Computed properties of BaSr4Mg4 (I4/mmm)

This crystal was built from BaSr4Ca4 (I4/mmm) by replacing Ca by Mg.

Method
The geometry is from PBEsol (our DFT code, 420 eV cutoff) under symmetry constraints. Values from the machine-learned potential SevenNet-l3i5 follow a separate relaxation.

Computing times, on virtual CPUs of a shared AMD EPYC server
Method | k-points | One run
PBEsol (our DFT code) | 5×5×5 | 23 s on 1 CPU
TM (VASP) | 5×5×5 | not given
SevenNet-l3i5 | n/a | under 1 s on 1 CPU
One run is the wall time to compute the 9-atom cell from scratch, at fixed geometry with those k-points, plus any analysis of its bands, orbitals and charges, which differs between methods.

The cell's proportions changed by 30% as it relaxed. PBEsol: This metal's shear constants change too much with the k-mesh or smearing to give. The density of states is a broadened average over interpolated bands, and can be 20% or more from the value at the Fermi level itself.

Structure
Tetragonal, I4/mmm (No. 139), with a = 12.400 Å, c = 4.513 Å
Mg 8h (0.3134, 0.3134, 0)
Sr 8i (0, 0.3117, 0)
Ba 2a (0, 0, 0)

Properties
Property | Method and value
Formation energy (eV/atom) | PBEsol gives 0.006, SevenNet-l3i5 gives −0.009
Volume per atom (Å³) | PBEsol gives 38.56, SevenNet-l3i5 gives 39.53
Bulk modulus (GPa) | PBEsol gives 18, SevenNet-l3i5 gives 16
Density of states at E_F (states/eV per atom) | PBEsol gives 1.10
Highest phonon at Γ (cm⁻¹) | PBEsol gives 180, SevenNet-l3i5 gives 154

It has no band gap in PBEsol. r2SCAN in the program VASP has no result, as it relaxes the crystal to another structure. The hybrid HSE12s in our DFT code has no result, as it relaxes the crystal to another structure.

Stability
At 0 K, SevenNet-l3i5 finds no imaginary vibration at the zone centre.